Orthorhombic AlInB4 from first principles

AlInB4 was built from AlB2 (P6/mmm) by making a 2 + 2 superlattice of Al and In (10-10) planes.

How was it computed?
PBEsol: plane-wave DFT (our DFT code), gave the structure
PET-OMAD-S: machine-learned potential, relaxed for itself
r2SCAN: meta-GGA DFT (VASP), relaxed for itself

Computing times, on virtual CPUs of a shared AMD EPYC server
Method | k-points | One run
PBEsol (our DFT code) | 10×9×3 | 24 s on 1 CPU
r2SCAN (VASP) | 10×9×3 | not given
HSE06 (our DFT code) | 10×9×3 | 64 s on 4 CPUs
RPA@r2SCAN (VASP) | n/a | not given
PET-OMAD-S | n/a | under 1 s on 1 CPU
One run is the wall time to compute the 12-atom cell from scratch, at fixed geometry with those k-points, plus any analysis of its bands, orbitals and charges, which differs between methods. The RPA's time for a cell covers about twenty starts of its program, on the primitive cell and several k-meshes, which count as one run.

A machine-learned potential finds that this structure, once disturbed, distorts and gains at least 33 meV per atom. The density of states is a broadened average over interpolated bands, and can be 20% or more from the value at the Fermi level itself.

Where are the atoms?
Orthorhombic, Pmma (No. 51), with a = 3.089 Å, b = 3.591 Å, c = 10.772 Å
B 2f (3/4, 1/2, 0.0423), 2f (1/4, 1/2, 0.4596), 2f (3/4, 1/2, 0.2171), 2f (1/4, 1/2, 0.2992)
In 2e (1/4, 0, 0.1332)
Al 2e (1/4, 0, 0.6143)

What does the calculation predict?
Property | PBEsol | PET-OMAD-S | r2SCAN
Formation energy (eV/atom) | 0.313 | 0.371 | 0.348
Volume per atom (Å³) | 9.96 | 10.13 | 10.07
Bulk modulus (GPa) | 166 | n/a | 162
Density of states within 0.4 eV of E_F (states/eV per atom) | 0.16 | n/a | 0.15
Shear modulus (GPa) | 78 | n/a | 70
Debye temperature from elasticity (K) | 603 | n/a | 573

It has no band gap in PBEsol. It has none in HSE06 either.

What is known of its stability?
At 0 K, PBEsol finds no imaginary vibration at the zone centre, though the hybrid HSE06 in our DFT code finds it unstable against strain. In PBEsol it is unstable against its elements. The RPA's numerical error is about 5 meV per atom in a crystal with a clear gap and 15 in one without, or at times three times that, so it doesn't resolve smaller differences. In RPA@r2SCAN (VASP), at the PBEsol geometry and so with some strain energy, this crystal's formation energy from the elements is 0.313 eV/atom.